Relaxed structures: Ta6GaPb

One point defect at a time was put into Ta6GaPb: Ga vacancy; Pb vacancy. The perfect cell has 32 atoms. Its lattice was held, and the atoms relaxed.

A neutral Ga vacancy in Ta6GaPb (Pm-3), 32-atom cell, relaxed in PBE (VASP):
{"group": "Im-3", "cell": {"a": 10.581}, "sites": [["Ga", "6b", 0, 0, 0.5], ["Pb", "8c", 0.25, 0.25, 0.25], ["Ta", "24g", 0, 0.2445, 0.3756], ["Ta", "24g", 0, 0.2623, 0.1223]]}

A neutral Pb vacancy in Ta6GaPb (Pm-3), 32-atom cell, relaxed in PBE (VASP):
{"group": "Im-3", "cell": {"a": 10.581}, "sites": [["Ga", "8c", 0.25, 0.25, 0.25], ["Pb", "6b", 0, 0, 0.5], ["Ta", "24g", 0, 0.1262, 0.2374], ["Ta", "24g", 0, 0.3727, 0.2511]]}
